Relaxed structures: Mg3ZnO4

A uniaxial stress strained Mg3ZnO4 along [11-20]. Positive strain is tensile. The atoms and the rest of the lattice relaxed, so that the only stress is the imposed one.

Mg3ZnO4 (P-6m2), relaxed in vdW-DF-cx (SIESTA):
{"group": "P-6m2", "cell": {"a": 3.521, "c": 8.536}, "sites": [["Mg", "1e", "2/3", "1/3", 0], ["Mg", "2h", "1/3", "2/3", 0.2519], ["O", "1c", "1/3", "2/3", 0], ["O", "1d", "1/3", "2/3", 0.5], ["O", "2i", "2/3", "1/3", 0.2483], ["Zn", "1f", "2/3", "1/3", 0.5]]}

Mg3ZnO4 (P-6m2), +1% uniaxial strain along [11-20], relaxed in r2SCAN (VASP):
{"group": "Amm2", "cell": {"a": 8.428, "b": 3.511, "c": 5.984}, "sites": [["Mg", "2a", 0, 0, 0.668], ["Mg", "4c", 0.2497, 0, 0.3324], ["O", "2a", 0, 0, 0.3321], ["O", "2b", 0.5, 0, 0.3314], ["O", "4c", 0.2464, 0, 0.6682], ["Zn", "2b", 0.5, 0, 0.6673]]}

Mg3ZnO4 (P-6m2), +1% uniaxial strain along [11-20], relaxed in PBEsol (VASP):
{"group": "Amm2", "cell": {"a": 8.448, "b": 3.52, "c": 5.997}, "sites": [["Mg", "2a", 0, 0, 0.6678], ["Mg", "4c", 0.2504, 0, 0.3322], ["O", "2a", 0, 0, 0.3319], ["O", "2b", 0.5, 0, 0.3317], ["O", "4c", 0.2469, 0, 0.6682], ["Zn", "2b", 0.5, 0, 0.6678]]}

Mg3ZnO4 (P-6m2), +1% uniaxial strain along [11-20], relaxed in vdW-DF-cx (SIESTA):
{"group": "Amm2", "cell": {"a": 8.527, "b": 3.556, "c": 6.059}, "sites": [["Mg", "2a", 0, 0, 0.6678], ["Mg", "4c", 0.252, 0, 0.3322], ["O", "2a", 0, 0, 0.3318], ["O", "2b", 0.5, 0, 0.3317], ["O", "4c", 0.2483, 0, 0.6682], ["Zn", "2b", 0.5, 0, 0.668]]}

Mg3ZnO4 (P-6m2), +2% uniaxial strain along [11-20], relaxed in r2SCAN (VASP):
{"group": "Amm2", "cell": {"a": 8.417, "b": 3.546, "c": 5.943}, "sites": [["Mg", "2a", 0, 0, 0.6691], ["Mg", "4c", 0.2498, 0, 0.3312], ["O", "2a", 0, 0, 0.3304], ["O", "2b", 0.5, 0, 0.3298], ["O", "4c", 0.2465, 0, 0.6697], ["Zn", "2b", 0.5, 0, 0.6689]]}

Mg3ZnO4 (P-6m2), +2% uniaxial strain along [11-20], relaxed in PBEsol (VASP):
{"group": "Amm2", "cell": {"a": 8.435, "b": 3.554, "c": 5.958}, "sites": [["Mg", "2a", 0, 0, 0.669], ["Mg", "4c", 0.2505, 0, 0.3311], ["O", "2a", 0, 0, 0.3304], ["O", "2b", 0.5, 0, 0.33], ["O", "4c", 0.247, 0, 0.6697], ["Zn", "2b", 0.5, 0, 0.669]]}

Mg3ZnO4 (P-6m2), +2% uniaxial strain along [11-20], relaxed in vdW-DF-cx (SIESTA):
{"group": "Amm2", "cell": {"a": 8.516, "b": 3.592, "c": 6.017}, "sites": [["Mg", "2a", 0, 0, 0.6689], ["Mg", "4c", 0.252, 0, 0.331], ["O", "2a", 0, 0, 0.3302], ["O", "2b", 0.5, 0, 0.3301], ["O", "4c", 0.2484, 0, 0.6698], ["Zn", "2b", 0.5, 0, 0.6694]]}

Mg3ZnO4 (P-6m2), +3% uniaxial strain along [11-20], relaxed in r2SCAN (VASP):
{"group": "Amm2", "cell": {"a": 8.404, "b": 3.581, "c": 5.903}, "sites": [["Mg", "2a", 0, 0, 0.6702], ["Mg", "4c", 0.2499, 0, 0.33], ["O", "2a", 0, 0, 0.3288], ["O", "2b", 0.5, 0, 0.3282], ["O", "4c", 0.2466, 0, 0.6713], ["Zn", "2b", 0.5, 0, 0.6703]]}

Mg3ZnO4 (P-6m2), +3% uniaxial strain along [11-20], relaxed in PBEsol (VASP):
{"group": "Amm2", "cell": {"a": 8.422, "b": 3.589, "c": 5.918}, "sites": [["Mg", "2a", 0, 0, 0.6703], ["Mg", "4c", 0.2506, 0, 0.3299], ["O", "2a", 0, 0, 0.3288], ["O", "2b", 0.5, 0, 0.3282], ["O", "4c", 0.2471, 0, 0.6713], ["Zn", "2b", 0.5, 0, 0.6701]]}

Mg3ZnO4 (P-6m2), +3% uniaxial strain along [11-20], relaxed in vdW-DF-cx (SIESTA):
{"group": "Amm2", "cell": {"a": 8.505, "b": 3.627, "c": 5.972}, "sites": [["Mg", "2a", 0, 0, 0.6703], ["Mg", "4c", 0.2521, 0, 0.3297], ["O", "2a", 0, 0, 0.3286], ["O", "2b", 0.5, 0, 0.3282], ["O", "4c", 0.2484, 0, 0.6715], ["Zn", "2b", 0.5, 0, 0.6707]]}

Mg3ZnO4 (P-6m2), +3% uniaxial strain along [11-20], other dimensions held, relaxed in r2SCAN (VASP):
{"group": "Amm2", "cell": {"a": 8.44, "b": 3.581, "c": 6.022}, "sites": [["Mg", "2a", 0, 0, 0.6689], ["Mg", "4c", 0.25, 0, 0.3315], ["O", "2a", 0, 0, 0.331], ["O", "2b", 0.5, 0, 0.3301], ["O", "4c", 0.2468, 0, 0.6694], ["Zn", "2b", 0.5, 0, 0.6682]]}

Mg3ZnO4 (P-6m2), +3% uniaxial strain along [11-20], other dimensions held, relaxed in PBEsol (VASP):
{"group": "Amm2", "cell": {"a": 8.46, "b": 3.589, "c": 6.036}, "sites": [["Mg", "2a", 0, 0, 0.6687], ["Mg", "4c", 0.2508, 0, 0.3314], ["O", "2a", 0, 0, 0.3307], ["O", "2b", 0.5, 0, 0.3305], ["O", "4c", 0.2473, 0, 0.6693], ["Zn", "2b", 0.5, 0, 0.6687]]}

Mg3ZnO4 (P-6m2), +3% uniaxial strain along [11-20], other dimensions held, relaxed in vdW-DF-cx (SIESTA):
{"group": "Amm2", "cell": {"a": 8.54, "b": 3.627, "c": 6.099}, "sites": [["Mg", "2a", 0, 0, 0.6686], ["Mg", "4c", 0.2521, 0, 0.3314], ["O", "2a", 0, 0, 0.3306], ["O", "2b", 0.5, 0, 0.3305], ["O", "4c", 0.2486, 0, 0.6694], ["Zn", "2b", 0.5, 0, 0.6689]]}
